Relaxed structures: K2NaCl3

In K2NaCl3, one K atom in 8 was replaced by Rb, Cs or Ba. All runs used one cell of 24 atoms, in which the atoms and the lattice relaxed.

K2NaCl3 (P-3m1), relaxed in PBEsol (GPAW):
{"group": "P-3m1", "cell": {"a": 4.235, "c": 10.48}, "sites": [["Cl", "1b", 0, 0, 0.5], ["Cl", "2d", "1/3", "2/3", 0.1439], ["K", "2d", "1/3", "2/3", 0.6779], ["Na", "1a", 0, 0, 0]]}

Rb substituting for K in K2NaCl3 (P-3m1), 1 in 8, relaxed in PBEsol (GPAW):
{"group": "P3m1", "cell": {"a": 8.507, "c": 10.538}, "sites": [["Cl", "1a", 0, 0, 0.1441], ["Cl", "1b", "1/3", "2/3", 0.5007], ["Cl", "1c", "2/3", "1/3", 0.8556], ["Cl", "3d", 0.0002, 0.5001, 0.1442], ["Cl", "3d", 0.17, 0.34, 0.86], ["Cl", "3d", 0.3403, 0.1702, 0.4957], ["K", "1c", "2/3", "1/3", 0.3181], ["K", "3d", 0.167, 0.3341, 0.3216], ["K", "3d", 0.5, 0.0001, 0.6777], ["Na", "1b", "1/3", "2/3", 0.0021], ["Na", "3d", 0.3342, 0.1671, 0.0014], ["Rb", "1a", 0, 0, 0.6778]]}

Cs substituting for K in K2NaCl3 (P-3m1), 1 in 8, relaxed in PBEsol (GPAW):
{"group": "P3m1", "cell": {"a": 8.554, "c": 10.613}, "sites": [["Cl", "1a", 0, 0, 0.1443], ["Cl", "1b", "1/3", "2/3", 0.5017], ["Cl", "1c", "2/3", "1/3", 0.8548], ["Cl", "3d", 0.0006, 0.5003, 0.1446], ["Cl", "3d", 0.1739, 0.3478, 0.8648], ["Cl", "3d", 0.3487, 0.1743, 0.4902], ["Cs", "1a", 0, 0, 0.6775], ["K", "1c", "2/3", "1/3", 0.3128], ["K", "3d", 0.1675, 0.335, 0.3209], ["K", "3d", 0.5001, 0.0002, 0.6776], ["Na", "1b", "1/3", "2/3", 0.0054], ["Na", "3d", 0.335, 0.1675, 0.0031]]}

Ba substituting for K in K2NaCl3 (P-3m1), 1 in 8, relaxed in PBEsol (GPAW) (doubtful):
{"group": "P3m1", "cell": {"a": 8.638, "c": 10.621}, "sites": [["Ba", "1a", 0, 0, 0.6808], ["Cl", "1a", 0, 0, 0.1412], ["Cl", "1b", "1/3", "2/3", 0.4996], ["Cl", "1c", "2/3", "1/3", 0.8523], ["Cl", "3d", 0.1633, 0.3267, 0.8527], ["Cl", "3d", 0.324, 0.162, 0.5034], ["Cl", "3d", 0.5002, 0.0004, 0.1431], ["K", "1c", "2/3", "1/3", 0.3211], ["K", "3d", 0.001, 0.5005, 0.6779], ["K", "3d", 0.168, 0.336, 0.3165], ["Na", "1b", "1/3", "2/3", 0.0067], ["Na", "3d", 0.3416, 0.1708, 0.0058]]}
